Relaxed structures: TaWS3Se

A uniaxial stress strained a sheet of TaWS3Se in its plane, at right angles to a shortest lattice vector. Positive strain is tensile. The atoms and the rest of the lattice relaxed, so that the only stress is the imposed one.

A sheet of TaWS3Se, relaxed in PBE (SIESTA):
6
Lattice="5.7445 0 0 0 3.3144 0 0 0 16.2812" pbc="T T F"
S 1.942 0 6.524
S 4.763 1.657 6.487
W 3.851 0 8.045
Ta 0.951 1.657 8.04
S 4.77 1.657 9.586
Se 1.938 0 9.809

A sheet of TaWS3Se, -2% uniaxial strain in its plane, at right angles to a shortest lattice vector, relaxed in PBEsol (GPAW):
6
Lattice="5.5455 0 0 0 3.2795 0 0 0 16.2812" pbc="T T F"
S 1.872 0 6.516
S 4.594 1.64 6.504
Ta 0.941 1.64 8.046
W 3.707 0 8.051
S 4.599 1.64 9.584
Se 1.871 0 9.791

A sheet of TaWS3Se, -2% uniaxial strain in its plane, at right angles to a shortest lattice vector, relaxed in PBE (SIESTA):
6
Lattice="5.6287 0 0 0 3.3326 0 0 0 16.2812" pbc="T T F"
S 1.897 0 6.513
S 4.666 1.666 6.48
W 3.775 0 8.045
Ta 0.944 1.666 8.04
S 4.671 1.666 9.592
Se 1.895 0 9.821

A sheet of TaWS3Se, -1% uniaxial strain in its plane, at right angles to a shortest lattice vector, relaxed in PBEsol (GPAW):
6
Lattice="5.6021 0 0 0 3.2707 0 0 0 16.2812" pbc="T T F"
S 1.896 0 6.524
S 4.641 1.635 6.506
Ta 0.941 1.635 8.046
W 3.746 0 8.051
S 4.647 1.635 9.582
Se 1.893 0 9.783

A sheet of TaWS3Se, -1% uniaxial strain in its plane, at right angles to a shortest lattice vector, relaxed in PBE (SIESTA):
6
Lattice="5.6861 0 0 0 3.3234 0 0 0 16.2812" pbc="T T F"
S 1.92 0 6.519
S 4.714 1.662 6.483
W 3.813 0 8.045
Ta 0.947 1.662 8.04
S 4.72 1.662 9.589
Se 1.916 0 9.815

A sheet of TaWS3Se, +1% uniaxial strain in its plane, at right angles to a shortest lattice vector, relaxed in PBEsol (GPAW):
6
Lattice="5.7152 0 0 0 3.2543 0 0 0 16.2812" pbc="T T F"
S 1.94 0 6.535
S 4.736 1.627 6.515
Ta 0.95 1.627 8.045
W 3.818 0 8.05
S 4.743 1.627 9.574
Se 1.936 0 9.772

A sheet of TaWS3Se, +1% uniaxial strain in its plane, at right angles to a shortest lattice vector, relaxed in PBE (SIESTA):
6
Lattice="5.801 0 0 0 3.3059 0 0 0 16.2812" pbc="T T F"
S 1.964 0 6.529
S 4.811 1.653 6.491
W 3.887 0 8.045
Ta 0.955 1.653 8.04
S 4.818 1.653 9.583
Se 1.96 0 9.803

A sheet of TaWS3Se, +2% uniaxial strain in its plane, at right angles to a shortest lattice vector, relaxed in PBEsol (GPAW):
6
Lattice="5.7718 0 0 0 3.2467 0 0 0 16.2812" pbc="T T F"
S 1.961 0 6.539
S 4.783 1.623 6.52
Ta 0.956 1.623 8.045
W 3.853 0 8.05
S 4.791 1.623 9.57
Se 1.957 0 9.767

A sheet of TaWS3Se, +2% uniaxial strain in its plane, at right angles to a shortest lattice vector, relaxed in PBE (SIESTA):
6
Lattice="5.8584 0 0 0 3.2981 0 0 0 16.2812" pbc="T T F"
S 1.986 0 6.534
S 4.859 1.649 6.495
W 3.924 0 8.045
Ta 0.961 1.649 8.039
S 4.867 1.649 9.58
Se 1.981 0 9.798

A sheet of TaWS3Se, +2% uniaxial strain in its plane, at right angles to a shortest lattice vector, other dimensions held, relaxed in PBEsol (GPAW):
6
Lattice="5.7718 0 0 0 3.2621 0 0 0 16.2812" pbc="T T F"
S 1.961 0 6.543
S 4.782 1.631 6.522
Ta 0.957 1.631 8.045
W 3.855 0 8.05
S 4.79 1.631 9.567
Se 1.956 0 9.765

A sheet of TaWS3Se, +2% uniaxial strain in its plane, at right angles to a shortest lattice vector, other dimensions held, relaxed in PBE (SIESTA):
6
Lattice="5.8584 0 0 0 3.3146 0 0 0 16.2812" pbc="T T F"
S 1.985 0 6.537
S 4.858 1.657 6.497
W 3.925 0 8.045
Ta 0.961 1.657 8.039
S 4.866 1.657 9.577
Se 1.98 0 9.795
